TbMo2CrFe9 (Imm2)

The starting structure is that of TbMo3Fe9 (Imm2), with the Mo on one of its sites replaced by Cr.

VASP relaxed the atoms and the lattice in PBE, with PBE PAW potentials (Cr_pv, Fe_pv, Mo_pv, Tb_3), a 520 eV cutoff, Gaussian smearing of 0.1 eV and 6×6×6 k-points along the computed cell's own vectors. The spins are collinear and spin–orbit coupling is left out, so no moment has an orbital part. An atom's moment is the part within a sphere round it, so the atoms' moments needn't add up to the cell's. In a test, such moments on V to Ni lay typically 0.2 to 0.4 μB from measured ordered moments. In a test, a search of spin orders like the one below ended with antiparallel spins for three in four known antiferromagnets, and with parallel ones for seven in eight ferromagnets.

Computing times, on virtual CPUs of a shared server
Method | k-points | Work | Runs | Total CPU time
PBE (VASP) | 6×6×6 | 1 cell of 13 atoms, relaxed | 6 | 27 h
A total includes any relaxation, mostly from another method's geometry, and further runs for band edges, spin states, other properties or references, whose cells and meshes can differ.

The 4f electrons of Tb are frozen in the core, as in Tb³⁺, so no computed moment includes theirs. By Hund's rules the free ion has 9 μB, from spin and orbit together, and a crystal's field can lower that. The PBE formation energy is against the pure elements, each relaxed by the same method, and has no fitted corrections. In a test on known compounds, such values lay typically 0.05 eV per atom from measured enthalpies, and over 0.18 in one case of ten. It doesn't show whether the crystal is stable against other compounds.

The crystal is orthorhombic, Imm2 (No. 44), with a = 4.741 Å, b = 8.497 Å, c = 8.559 Å. These and the sites are of the conventional cell, and the computed one has 13 atoms.

Element | Site | Position | Spin moment in PBE, without the 4f electrons of Tb (μB)
Cr | 2a | 0, 0, 0.6430 | −2.02
Fe | 8e | 0.2494, 0.2531, 0.2493 | 1.66
Fe | 2b | 0, 1/2, 0.2786 | 1.96
Fe | 2b | 1/2, 0, 0.2185 | 2.15
Fe | 4d | 0, 0.2744, 0.4990 | 1.83
Fe | 2a | 0, 0, 0.3652 | 2.40
Mo | 4d | 0, 0.3569, 0.9958 | −0.34
Tb | 2a | 0, 0, 0.0077 | −0.29

Property | Method and value
Net spin moment of the 13-atom cell, without the 4f electrons of Tb | PBE gives 13.49 μB
Formation energy | PBE gives −0.005 eV/atom
Volume | PBE gives 13.26 Å³ per atom

In PBE the state given has antiparallel spins that don't cancel, and no gap or one of under 0.1 eV. Its spins started with sizes of 3 μB on Cr and 3 μB on Fe. The crystal was first relaxed from a start with parallel spins, and two other patterns of signs were then tried at that geometry. The first state is the one given. The nearest other had antiparallel spins that don't cancel, with a net moment of 9.67 μB for this cell, and lay 32 meV per atom of Cr or Fe above it. An order that wasn't tried may lie lower. The relaxation kept the symmetry of the atoms and their starting spins. Any distortions of under 0.02 Å were then averaged out.